Relaxed structures: TaMo8

Films of TaMo8 with (110) faces were cut to different thicknesses. Each has the bulk's composition, and bare surfaces. The in-plane lattice was held at the bulk's, and all atoms relaxed.

The (110) surface of TaMo8 (I4/mmm), 6.7 Å film, relaxed in r2SCAN:
9
Lattice="6.8985 -0.0005 0 -0.7269 3.0829 0 0 0 17.5054" pbc="T T F"
Mo 0 0 6.559
Mo 4.35 1.026 6.593
Mo 1.822 2.057 6.593
Mo 2.208 0.521 8.753
Ta -0.363 1.541 8.753
Mo 3.964 2.562 8.753
Mo 0 0 10.946
Mo 4.35 1.026 10.912
Mo 1.822 2.057 10.912

The (110) surface of TaMo8 (I4/mmm), 6.7 Å film, relaxed in PBEsol:
9
Lattice="6.8531 0 0 -0.7219 3.0616 0 0 0 17.5054" pbc="T T F"
Mo 0 0 6.577
Mo 4.32 1.019 6.604
Mo 1.811 2.043 6.604
Mo 2.193 0.517 8.753
Ta -0.361 1.531 8.753
Mo 3.938 2.544 8.753
Mo 0 0 10.928
Mo 4.32 1.019 10.901
Mo 1.811 2.043 10.901

The (110) surface of TaMo8 (I4/mmm), 13.3 Å film, relaxed in r2SCAN:
18
Lattice="6.8985 -0.0005 0 -0.7269 3.0829 0 0 0 24.1756" pbc="T T F"
Mo 0 0 6.538
Mo 4.365 1.029 6.585
Mo 1.807 2.053 6.585
Mo 2.205 0.52 8.716
Ta -0.363 1.541 8.728
Mo 3.967 2.562 8.716
Mo 0 0 10.996
Mo 4.348 1.025 10.974
Mo 1.824 2.057 10.974
Mo 2.187 0.516 13.202
Mo -0.363 1.541 13.18
Mo 3.984 2.567 13.202
Ta 0 0 15.448
Mo 4.33 1.021 15.46
Mo 1.841 2.061 15.46
Mo 2.17 0.512 17.591
Mo -0.363 1.541 17.638
Mo 4.001 2.571 17.591

The (110) surface of TaMo8 (I4/mmm), 13.3 Å film, relaxed in PBEsol:
18
Lattice="6.8531 0 0 -0.7219 3.0616 0 0 0 24.1756" pbc="T T F"
Mo 0 0 6.579
Mo 4.333 1.022 6.619
Mo 1.798 2.04 6.619
Mo 2.19 0.516 8.74
Mo 3.941 2.545 8.74
Ta -0.361 1.531 8.752
Mo 0 0 11.001
Mo 4.319 1.018 10.982
Mo 1.812 2.043 10.982
Mo 2.173 0.512 13.194
Mo -0.361 1.531 13.175
Mo 3.958 2.549 13.194
Ta 0 0 15.424
Mo 4.302 1.014 15.435
Mo 1.829 2.047 15.435
Mo 2.159 0.509 17.556
Mo -0.361 1.531 17.597
Mo 3.972 2.552 17.556

The (110) surface of TaMo8 (I4/mmm), 20.0 Å film, relaxed in r2SCAN:
27
Lattice="6.8985 -0.0005 0 -0.7269 3.0829 0 0 0 30.8457" pbc="T T F"
Mo 0 0 6.513
Mo 4.367 1.03 6.563
Mo 1.804 2.053 6.563
Mo 2.204 0.52 8.696
Ta -0.363 1.541 8.709
Mo 3.967 2.563 8.696
Mo 0 0 10.975
Mo 4.348 1.025 10.953
Mo 1.824 2.057 10.953
Mo 2.184 0.515 13.18
Mo -0.363 1.541 13.154
Mo 3.987 2.567 13.18
Ta 0 0 15.423
Mo 4.326 1.02 15.423
Mo 1.845 2.062 15.423
Mo 2.184 0.515 17.666
Mo -0.363 1.541 17.691
Mo 3.987 2.567 17.666
Mo 0 0 19.871
Mo 4.348 1.025 19.893
Mo 1.824 2.057 19.893
Mo 2.204 0.52 22.15
Ta -0.363 1.541 22.137
Mo 3.967 2.563 22.15
Mo 0 0 24.333
Mo 4.367 1.03 24.283
Mo 1.804 2.053 24.283

The (110) surface of TaMo8 (I4/mmm), 20.0 Å film, relaxed in PBEsol:
27
Lattice="6.8531 0 0 -0.7219 3.0616 0 0 0 30.8457" pbc="T T F"
Mo 0 0 6.572
Mo 4.337 1.023 6.617
Mo 1.794 2.039 6.617
Mo 2.189 0.516 8.741
Mo 3.942 2.545 8.741
Ta -0.361 1.531 8.752
Mo 0 0 11.002
Mo 4.319 1.018 10.981
Mo 1.812 2.043 10.981
Mo 2.17 0.512 13.192
Mo -0.361 1.531 13.17
Mo 3.961 2.55 13.192
Ta 0 0 15.423
Mo 4.299 1.014 15.423
Mo 1.832 2.048 15.423
Mo 2.17 0.512 17.653
Mo -0.361 1.531 17.675
Mo 3.961 2.55 17.653
Mo 0 0 19.844
Mo 4.319 1.018 19.865
Mo 1.812 2.043 19.865
Mo 2.189 0.516 22.105
Ta -0.361 1.531 22.094
Mo 3.942 2.545 22.105
Mo 4.337 1.023 24.229
Mo 1.794 2.039 24.229
Mo 0 0 24.274
